Relaxed structures: ZrTiC2

Films of ZrTiC2 with (010) faces were cut to different thicknesses. Each has the bulk's composition, and bare surfaces. The in-plane lattice was held at the bulk's, and all atoms relaxed.

ZrTiC2 (Pmmn), relaxed in PBEsol (Quantum ESPRESSO):
{"group": "Pmmn", "origin": 2, "cell": {"a": 3.174, "b": 4.513, "c": 6.34}, "sites": [["C", "2b", 0.25, 0.75, 0.112], ["C", "2b", 0.25, 0.75, 0.6368], ["Ti", "2a", 0.25, 0.25, 0.1215], ["Zr", "2a", 0.25, 0.25, 0.6309]]}

The (010) surface of ZrTiC2 (Pmmn), 4.5 Å film, relaxed in PBEsol (Quantum ESPRESSO):
8
Lattice="6.3401 0 0 0 3.1736 0 0 0 15.2561" pbc="T T F"
Zr 3.96 0 6.49
C 5.621 1.587 6.547
C 2.303 1.587 6.553
Ti 0.791 0 6.663
Ti 5.549 1.587 8.593
C 0.719 0 8.709
C 4.037 0 8.703
Zr 2.38 1.587 8.766

The (010) surface of ZrTiC2 (Pmmn), 6.8 Å film, relaxed in PBEsol (Quantum ESPRESSO):
12
Lattice="6.3401 0 0 0 3.1736 0 0 0 17.5118" pbc="T T F"
Zr 3.981 0 6.521
C 2.296 1.587 6.485
C 5.633 1.587 6.557
Ti 0.777 0 6.668
C 0.726 0 8.756
C 4.036 0 8.756
Zr 2.376 1.587 8.756
Ti 5.554 1.587 8.756
Ti 0.777 0 10.843
Zr 3.981 0 10.991
C 2.296 1.587 11.026
C 5.633 1.587 10.954

The (010) surface of ZrTiC2 (Pmmn), 9.0 Å film, relaxed in PBEsol (Quantum ESPRESSO):
16
Lattice="6.3401 0 0 0 3.1736 0 0 0 19.7674" pbc="T T F"
Zr 3.973 0 6.514
C 2.286 1.587 6.47
C 5.63 1.587 6.535
Ti 0.768 0 6.685
C 4.032 0 8.728
C 0.717 0 8.782
Zr 2.357 1.587 8.775
Ti 5.558 1.587 8.778
Ti 0.782 0 10.989
Zr 3.983 0 10.993
C 2.308 1.587 11.039
C 5.623 1.587 10.986
Ti 5.572 1.587 13.083
C 0.71 0 13.233
C 4.054 0 13.297
Zr 2.367 1.587 13.254
